Crystal record: Ge3Si7 (R3m)

The starting structure is that of Si (Fd-3m), with 3/10 of the Si replaced by Ge in one ordered arrangement.

How was it computed?
Structure relaxed by PBEsol in the program Quantum ESPRESSO. Also run on that structure: TPSS (VASP). Relaxed separately: the machine-learned potential PET-OMAD-S.

Computing times, on virtual CPUs of a shared server
Method | k-points | One run
PBEsol (Quantum ESPRESSO) | 8×8×8 | 2.2 min on 8 CPUs
TPSS (VASP) | 8×8×8 | not given
PET-OMAD-S | n/a | under 1 s on 1 CPU
One run is the wall time to compute the 10-atom cell from scratch, at fixed geometry with those k-points, plus any analysis of its bands, orbitals and charges, which differs between methods.

Where are the atoms?
The crystal is trigonal (R3m). Its primitive cell in fractional coordinates:
a, b, c = 3.889, 3.889, 16.026 Å; α, β, γ = 96.97°, 96.97°, 60°
Si 0.9482 0.9482 0.8446
Si 0.5495 0.5495 0.6484
Si 0.8988 0.8988 0.6965
Si 0.1506 0.1506 0.4519
Si 0.5 0.5 0.5
Si 0.7518 0.7518 0.2555
Si 0.1011 0.1011 0.3034
Ge 0.2985 0.2985 0.8955
Ge 0.3499 0.3499 0.0497
Ge 0.7015 0.7015 0.1045

What does the calculation predict?
Band gap (eV): PBEsol gives 0.27, TPSS gives 0.37
Formation energy (eV/atom): PBEsol gives 0.012, PET-OMAD-S gives 0.009
Volume per atom (Å³): PBEsol gives 20.78, PET-OMAD-S gives 20.77
Bulk modulus (GPa): PET-OMAD-S gives 81

What is known of its stability?
At 0 K, PET-OMAD-S finds no imaginary vibration in a supercell of 40 atoms.